Rb2FeF5 (P4/mmm)

The starting structure is a calculated one from the Alexandria database (agm002209846).

How was it computed?
VASP relaxed the cell in HSE06, with PBE PAW potentials (F, Fe, Rb_sv), a 520 eV cutoff, Gaussian smearing of 0.02 eV, 25% exact exchange screened at 0.2 1/Å, and energies, forces and stresses corrected to twice the k-points along each axis by r2SCAN's change. That geometry also served for local-orbital LDA+U (SIESTA; U = 4.5 eV on Fe 3d). A copy was also relaxed with r2SCAN (VASP).

Computing times, on virtual CPUs of a shared Intel Xeon server
Method | k-points | One run
HSE06 (VASP) | 2×2×2 | not given
r2SCAN (VASP) | 4×4×4 | not given
LDA+U (SIESTA) | 4×4×4 | 47 s on 4 CPUs
TASK (VASP) | 4×4×4 | not given
DD-r2SCANH (VASP) | 2×2×2 | not given
PBEsol+DMFT (w2dynamics) | 10×6×6 | not given
One run is the wall time to compute the 16-atom cell from scratch, at fixed geometry with those k-points, plus any analysis of its bands, orbitals and charges, which differs between methods. One run of DD-r2SCANH (VASP) leaves out the run for its permittivity. Semilocal runs correct the energies, forces and stresses of HSE06 (VASP) for a coarse k-mesh, and a single run's time leaves them out. DMFT's k-points and times are for primitive cells, which can have fewer atoms, and one run covers its bands and all the iterations of its loop.

The HSE06 k-mesh is coarse, which can put its gap about 0.05 eV off. Bulk Rb2FeF5 was computed with one antiparallel order, which can lower its symmetry. At its relaxed geometry under PBEsol, the parallel order ends about 100 meV per magnetic atom higher, and no other order was tried.

Where are the atoms?
Tetragonal, P4/mmm (No. 123), with a = 6.308 Å, c = 3.966 Å
F 1b (0, 0, 1/2), 4j (0.215, 0.215, 0)
Fe 1a (0, 0, 0)
Rb 2e (0, 1/2, 1/2)

Fe has 6 F at 1.91 to 1.98 Å.

What does the calculation predict?
Property | Method and value
Band gap (eV) | HSE06 gives 4.79, r2SCAN gives 2.32, LDA+U gives 3.05
Formation energy (eV/atom) | HSE06 gives −2.840, r2SCAN gives −2.893
Volume per atom (Å³) | HSE06 gives 19.73, r2SCAN gives 18.91

In HSE06 the gap is direct. In VASP, PBEsol gives a band gap of 1.09 eV (while in Quantum ESPRESSO it gives 1.26 eV). The hybrid DD-r2SCANH in the program VASP disagrees on the band gap, giving 9.31 eV. LDA in the program GPAW disagrees on the band gap, giving 0.91 eV. Dynamical mean-field theory (PBEsol+DMFT in w2dynamics; U = 7.2 eV and J = 0.82 eV on Fe d; a static U of 12 eV on F p) describes the paramagnet at 600 K. Such results depend on U and J. The paramagnet is an insulator, but the Monte Carlo doesn't settle the size of its gap. It has unscreened d moments of up to 4.8 μB.

What is known of its stability?
At 0 K, the machine-learned potential PET-OMat-S finds no imaginary vibration at the zone centre.